Orthorhombic BaLaAuSi3 from first principles

The starting structure is that of BaSi2 (P6/mmm), with 1/2 of the Ba replaced by La and 1/4 of the Si replaced by Au in one ordered arrangement.

r2SCAN: meta-GGA DFT (VASP), gave the structure
LDA: plane-wave DFT (VASP), relaxed for itself
PET-MAD-S 1.6: machine-learned potential, relaxed for itself
PBE: plane-wave DFT (Quantum ESPRESSO), at the r2SCAN geometry

Computing times, on virtual CPUs of a shared server
Method | k-points | One run
r2SCAN (VASP) | 7×4×4 | not given
r2SCAN (GPAW) | 7×4×4 | 37 min on 8 CPUs
LDA (VASP) | 7×4×4 | not given
PBE (Quantum ESPRESSO) | 7×4×4 | not given
rSCAN (GPAW) | 7×4×4 | 11 min on 6 CPUs
PET-MAD-S 1.6 | n/a | under 1 s on 1 CPU
One run is the wall time to compute the 12-atom cell from scratch, at fixed geometry with those k-points, plus any analysis of its bands, orbitals and charges, which differs between methods.

The density of states is a broadened average over interpolated bands, and can be 20% or more from the value at the Fermi level itself.

Orthorhombic, Amm2 (No. 38), with a = 4.293 Å, b = 9.319 Å, c = 14.624 Å
Si 2a (0, 0, 0.8294), 2b (1/2, 0, 0.0777), 2b (1/2, 0, 0.4248), 2a (0, 0, 0.3477), 2a (0, 0, 0.6585), 2b (1/2, 0, 0.5832)
Ba 4e (1/2, 0.245, 0.2498)
La 4d (0, 0.250, 0.4999)
Au 2b (1/2, 0, 0.9121), 2a (0, 0, 0.1672)

Property | r2SCAN | LDA | PET-MAD-S 1.6 | PBE
Formation energy (eV/atom) | −0.682 | −0.664 | −0.696 | n/a
Volume per atom (Å³) | 24.38 | 23.06 | 24.12 | n/a
Bulk modulus (GPa) | n/a | n/a | 68 | n/a
Density of states within 0.4 eV of E_F (states/eV per atom) | 0.41 | 0.52 | n/a | 0.49

It has no band gap in r2SCAN.

At 0 K, PET-MAD-S 1.6 finds no imaginary vibration in a supercell of 24 atoms.